Trigonal ZrVN2 from first principles

ZrVN2 was modelled from ZrTiN2 (P3m1; itself made from TiN by substitution) by replacing Ti by V.

Structure relaxed by r2SCAN in the program VASP. Relaxed separately: PBEsol (VASP) and the machine-learned potential PET-OMat-S.

Computing times, on virtual CPUs of a shared Intel Xeon server
Method | k-points | One run
r2SCAN (VASP) | 12×12×2 | not given
r2SCAN (GPAW) | 12×12×2 | 8.5 min on 8 CPUs
PBEsol (VASP) | 12×12×2 | not given
LAK (VASP) | 12×12×2 | not given
PET-OMat-S | n/a | under 1 s on 1 CPU
One run is the wall time to compute the 12-atom cell from scratch, at fixed geometry with those k-points, plus any analysis of its bands, orbitals and charges, which differs between methods.

The density of states is a broadened average over interpolated bands, and can be 20% or more from the value at the Fermi level itself.

Trigonal, P3m1 (No. 156), with a = 3.129 Å, c = 14.733 Å
N 1b (1/3, 2/3, 0.9057), 1a (0, 0, 0.7533), 1c (2/3, 1/3, 0.6016), 1b (1/3, 2/3, 0.4200), 1a (0, 0, 0.2380), 1c (2/3, 1/3, 0.0829)
V 1c (2/3, 1/3, 0.8187), 1b (1/3, 2/3, 0.6873), 1b (1/3, 2/3, 0.1579)
Zr 1a (0, 0, 0.9957), 1a (0, 0, 0.5111), 1c (2/3, 1/3, 0.3280)

Formation energy (eV/atom): r2SCAN gives −1.505, PBEsol gives −1.500, PET-OMat-S gives −1.357
Volume per atom (Å³): r2SCAN gives 10.41, PBEsol gives 10.11, PET-OMat-S gives 10.51
Bulk modulus (GPa): PET-OMat-S gives 231
Density of states within 0.4 eV of E_F (states/eV per atom): r2SCAN gives 0.58, PBEsol gives 0.64

It has no band gap in r2SCAN, and the states at the Fermi level are mainly V d.

At 0 K, PET-OMat-S finds it unstable, with imaginary vibration in a supercell of 48 atoms (down to 113i cm⁻¹).